Crystal record: NbV2In (Ama2)

NbV2In was modelled from NbV2Ga (Ama2; itself made from V3Ga by substitution) by replacing Ga by In.

PBE: plane-wave DFT (Quantum ESPRESSO), gave the structure
PET-OMat-S: machine-learned potential, relaxed for itself
MS2: meta-GGA DFT (VASP), at the PBE geometry

Computing times, on virtual CPUs of a shared server
Method | k-points | One run
PBE (Quantum ESPRESSO) | 7×7×7 | 2.7 min on 8 CPUs
MS2 (VASP) | 7×7×7 | not given
PET-OMat-S | n/a | under 1 s on 1 CPU
One run is the wall time to compute the 8-atom cell from scratch, at fixed geometry with those k-points, plus any analysis of its bands, orbitals and charges, which differs between methods.

The density of states is a broadened average over interpolated bands, and can be 20% or more from the value at the Fermi level itself.

The crystal is orthorhombic, Ama2 (No. 40), with a = 5.072 Å, b = 6.860 Å, c = 7.675 Å. Its sites are V 4b (1/4, 0.343, 0.405), 4a (0, 0, 0.472); In 4b (1/4, 0.217, 0.750); Nb 4b (1/4, 0.130, 0.123).

At 0 K, PET-OMat-S finds no imaginary vibration in a supercell of 64 atoms. In PBE it is unstable against its elements.

Formation energy (eV/atom): PBE gives 0.114, PET-OMat-S gives 0.115
Volume per atom (Å³): PBE gives 16.69, PET-OMat-S gives 16.74
Bulk modulus (GPa): PET-OMat-S gives 139
Density of states at E_F (states/eV per atom): PBE gives 1.30, MS2 gives 1.19

It has no band gap in PBE, and the states at the Fermi level are mainly V d.